Cubic Rb3FeF6 from first principles

The starting structure is Materials Project mp-1113833.

VASP relaxed the atoms and the lattice in PBE+U, with PBE PAW potentials (F, Fe_pv, Rb_sv), a 520 eV cutoff, Gaussian smearing of 0.05 eV, U = 5.3 eV on Fe d and 4×4×4 k-points along the computed cell's own vectors. r2SCAN was run once at that geometry, with no U, from the same starting spins. The spins are collinear and spin–orbit coupling is left out, so no moment has an orbital part. An atom's moment is the part within a sphere round it, so the atoms' moments needn't add up to the cell's. In a test, such moments on V to Ni lay typically 0.2 to 0.4 μB from measured ordered moments. In a test, a search of spin orders like the one below ended with antiparallel spins for three in four known antiferromagnets, and with parallel ones for seven in eight ferromagnets.

Computing times, on virtual CPUs of a shared Intel Xeon server
Method | k-points | Work | Runs | Total CPU time
PBE+U (VASP) | 4×4×4 | 1 cell of 10 atoms, relaxed | 7 | 1.9 h
r2SCAN (VASP) | 4×4×4 | 1 cell of 10 atoms, fixed geometry | 1 | 11 min
A total includes any relaxation, mostly from another method's geometry, and further runs for band edges, spin states, other properties or references, whose cells and meshes can differ.

A machine-learned potential finds that the relaxed structure, once disturbed, distorts and gains about 19 meV per atom or more. The PBE+U formation energy is against the pure elements, each relaxed by the same method but with no U on Fe. It includes the fitted corrections of Wang et al. (2021) that the Materials Project uses: −0.462 eV for each F and −2.256 eV for each Fe. In a test on known compounds, such values lay typically 0.05 eV per atom from measured enthalpies, and over 0.18 in one case of ten. It doesn't show whether the crystal is stable against other compounds.

The crystal is cubic (Fm-3m). Its 10-atom cell in extended XYZ format, in Å:
10
Lattice="0 4.6214 4.6214 4.6214 0 4.6214 4.6214 4.6214 0" pbc="T T T"
F 1.962 4.621 4.621
F 7.28 4.621 4.621
F 4.621 1.962 4.621
F 4.621 7.28 4.621
F 4.621 4.621 1.962
F 4.621 4.621 7.28
Fe 0 0 0
Rb 2.311 2.311 2.311
Rb 6.932 6.932 6.932
Rb 4.621 4.621 4.621

Spin moments in μB, in the same order of atoms:
PBE+U: 0.08 0.08 0.08 0.08 0.08 0.08 4.42 0.00 0.00 0.01
r2SCAN: 0.10 0.10 0.10 0.10 0.10 0.10 4.29 0.00 0.00 0.01

Property | Method and value
Net spin moment of the 10-atom cell | PBE+U gives 5.00 μB, r2SCAN gives 5.00 μB
Formation energy | PBE+U gives −2.923 eV/atom
Volume | PBE+U gives 19.74 Å³ per atom

In PBE+U the state given has parallel spins, and a gap at the computed k-points. Its spins started with sizes of 5 μB on Fe. The crystal was first relaxed from a start with parallel spins, and two other patterns of signs were then tried at that geometry. The first state is the one given. The nearest other had antiparallel spins that cancel, and lay within 1 meV per atom of Fe of it, above or below. So small a difference leaves the true order open. The relaxation kept the symmetry of the atoms and their starting spins. Any distortions of under 0.02 Å were then averaged out.